Computed properties of Sc2SbTe (Pmmn)

This crystal was built from Sc2SbSe (Pmmn) by replacing Se by Te.

Our DFT code relaxed the cell in r2SCAN, with our DFT code's soft PAW datasets, plane waves to 500 eV, Gaussian smearing of 0.1 eV. A copy was also relaxed with the hybrid HSE06 (our DFT code), PBEsol (our DFT code) and the machine-learned potential PET-OMAD-S.

Computing times, on virtual CPUs of a shared AMD EPYC server
Method | k-points | One run
r2SCAN (our DFT code) | 10×6×6 | 2 min on 1 CPU
PBEsol (our DFT code) | 10×6×6 | 60 s on 1 CPU
OFR2 (VASP) | 10×6×6 | not given
r2SCAN+D3(BJ)-ATM (our DFT code) | 10×6×6 | 1.7 min on 1 CPU
HSE06 (our DFT code) | 8×5×5 | 86 s on 6 CPUs
HSEsol (our DFT code) | 8×5×5 | 97 s on 6 CPUs
PET-OMAD-S | n/a | under 1 s on 1 CPU
One run is the wall time to compute the 8-atom cell from scratch, at fixed geometry with those k-points, plus any analysis of its bands, orbitals and charges, which differs between methods.

HSE06 tends to make a metal's bands too wide and its moments too large, so a GGA is often nearer to measurement. The density of states is a broadened average over interpolated bands, and can be 20% or more from the value at the Fermi level itself.

The crystal is orthorhombic, Pmmn (No. 59, origin choice 1), with a = 4.186 Å, b = 6.834 Å, c = 7.260 Å. Its sites are Sc 4e (0, 0.252, 0.259); Te 2b (1/2, 0, 0.082); Sb 2a (0, 0, 0.585).

Formation energy (eV/atom): r2SCAN gives −1.288, HSE06 gives −1.274, PBEsol gives −1.137, PET-OMAD-S gives −1.146
Volume per atom (Å³): r2SCAN gives 25.96, HSE06 gives 25.68, PBEsol gives 24.93, PET-OMAD-S gives 25.01
Bulk modulus (GPa): r2SCAN gives 68, PBEsol gives 70, PET-OMAD-S gives 69
Density of states at E_F (states/eV per atom): r2SCAN gives 0.46, HSE06 gives 0.39, PBEsol gives 0.50
Shear modulus (GPa): r2SCAN gives 42, PBEsol gives 41, PET-OMAD-S gives 38
Debye temperature from elasticity (K): r2SCAN gives 311, PBEsol gives 304, PET-OMAD-S gives 295
Highest phonon at Γ (cm⁻¹): PBEsol gives 258, PET-OMAD-S gives 267

It has no band gap in r2SCAN, and the states at the Fermi level are mainly Sc d. It has none in HSE06 or HSEsol either.

At 0 K, PBEsol finds no imaginary vibration at the zone centre.